Relaxed structures: LaPd2Ga

Films of LaPd2Ga with (10-10) faces were cut to different thicknesses. Each has the bulk's composition, and bare surfaces. Indices refer to the conventional cell of the ordered crystal (P63/mmc). The in-plane lattice was held at the bulk's, and all atoms relaxed.

The (10-10) surface of LaPd2Ga (P63/mmc), 3.8 Å film, relaxed in r2SCAN:
8
Lattice="4.4354 0 0 0 9.6742 0 0 0 15.5428" pbc="T T F"
La 0 2.419 6.506
Pd 0 5.835 6.825
Pd 0 8.676 6.825
Ga 2.218 0 7.771
Ga 2.218 4.837 7.771
Pd 0 0.998 8.718
Pd 0 3.839 8.718
La 0 7.256 9.037

The (10-10) surface of LaPd2Ga (P63/mmc), 3.8 Å film, relaxed in PBEsol:
8
Lattice="4.4042 0 0 0 9.4866 0 0 0 15.5428" pbc="T T F"
La 0 2.372 6.511
Pd 0 5.722 6.813
Pd 0 8.508 6.813
Ga 2.202 0 7.771
Ga 2.202 4.743 7.771
Pd 0 0.978 8.729
Pd 0 3.765 8.729
La 0 7.115 9.032

The (10-10) surface of LaPd2Ga (P63/mmc), 7.6 Å film, relaxed in r2SCAN:
16
Lattice="4.4354 0 0 0 9.6742 0 0 0 19.3569" pbc="T T F"
Pd 0 5.305 6.609
Pd 0 9.206 6.609
La 0 2.419 6.684
Ga 2.218 0.091 7.745
Ga 2.218 4.746 7.745
La 0 7.256 8.84
Pd 0 0.717 9.12
Pd 0 4.12 9.12
Pd 2.218 5.555 10.237
Pd 2.218 8.957 10.237
La 2.218 2.419 10.517
Ga 0 4.928 11.612
Ga 0 9.583 11.612
Pd 2.218 0.468 12.748
Pd 2.218 4.369 12.748
La 2.218 7.256 12.673

The (10-10) surface of LaPd2Ga (P63/mmc), 7.6 Å film, relaxed in PBEsol:
16
Lattice="4.4042 0 0 0 9.4866 0 0 0 19.3569" pbc="T T F"
Pd 0 5.224 6.63
Pd 0 9.005 6.63
La 0 2.372 6.67
Ga 2.202 0.076 7.76
Ga 2.202 4.667 7.76
La 0 7.115 8.859
Pd 0 0.735 9.115
Pd 0 4.009 9.115
Pd 2.202 5.478 10.241
Pd 2.202 8.752 10.241
La 2.202 2.372 10.498
Ga 0 4.82 11.597
Ga 0 9.41 11.597
Pd 2.202 0.481 12.727
Pd 2.202 4.262 12.727
La 2.202 7.115 12.687
